Relaxed structures: Ti2Cu3Al

Films of Ti2Cu3Al with (100) faces were cut to different thicknesses. Each has the bulk's composition, and bare surfaces. Indices refer to the conventional cell of the ordered crystal (Cmmm). On the cubic axes of the simpler crystal in which Al and Ti aren't told apart, (100) is of the type {110}. The in-plane lattice was held at the bulk's, and all atoms relaxed.

Ti2Cu3Al (Cmmm), spin-polarized, relaxed in PBEsol (Quantum ESPRESSO):
{"group": "Cmmm", "cell": {"a": 4.126, "b": 12.679, "c": 3.115}, "sites": [["Al", "2a", 0, 0, 0], ["Cu", "2c", 0, 0.5, 0.5], ["Cu", "4j", 0, 0.1537, 0.5], ["Ti", "4i", 0, 0.3284, 0]]}

The (100) surface of Ti2Cu3Al (Cmmm), 4.1 Å film, spin-polarized, relaxed in PBEsol (Quantum ESPRESSO):
12
Lattice="12.679 0 0 0 3.1153 0 0 0 15.0663" pbc="T T F"
Al 6.339 0 6.25
Cu 4.353 1.558 6.377
Cu 8.326 1.558 6.377
Ti 2.145 0 6.681
Ti 10.534 0 6.681
Cu 0 1.558 6.861
Cu 6.339 1.558 8.205
Ti 4.195 0 8.385
Ti 8.484 0 8.385
Cu 1.987 1.558 8.689
Cu 10.692 1.558 8.689
Al 0 0 8.816

The (100) surface of Ti2Cu3Al (Cmmm), 6.2 Å film, spin-polarized, relaxed in PBEsol (Quantum ESPRESSO):
18
Lattice="12.679 0 0 0 3.1153 0 0 0 17.1325" pbc="T T F"
Ti 2.156 0 6.482
Ti 10.523 0 6.482
Cu 4.356 1.558 6.545
Cu 8.323 1.558 6.545
Al 6.339 0 6.567
Cu 0 1.558 6.658
Al 0 0 8.566
Ti 4.113 0 8.566
Ti 8.566 0 8.566
Cu 1.96 1.558 8.566
Cu 6.339 1.558 8.566
Cu 10.719 1.558 8.566
Cu 0 1.558 10.475
Al 6.339 0 10.565
Cu 4.356 1.558 10.588
Cu 8.323 1.558 10.588
Ti 2.156 0 10.651
Ti 10.523 0 10.651

The (100) surface of Ti2Cu3Al (Cmmm), 8.3 Å film, spin-polarized, relaxed in PBEsol (Quantum ESPRESSO):
24
Lattice="12.679 0 0 0 3.1153 0 0 0 19.1988" pbc="T T F"
Al 6.339 0 6.336
Cu 4.335 1.558 6.322
Cu 8.344 1.558 6.322
Ti 2.073 0 6.602
Ti 10.606 0 6.602
Cu 0 1.558 6.946
Ti 4.112 0 8.312
Ti 8.567 0 8.312
Cu 6.339 1.558 8.348
Cu 2.003 1.558 8.802
Cu 10.676 1.558 8.802
Al 0 0 8.891
Al 6.339 0 10.307
Cu 4.337 1.558 10.397
Cu 8.342 1.558 10.397
Ti 2.227 0 10.887
Ti 10.452 0 10.887
Cu 0 1.558 10.85
Cu 6.339 1.558 12.252
Ti 4.267 0 12.597
Ti 8.412 0 12.597
Al 0 0 12.863
Cu 2.005 1.558 12.877
Cu 10.674 1.558 12.877
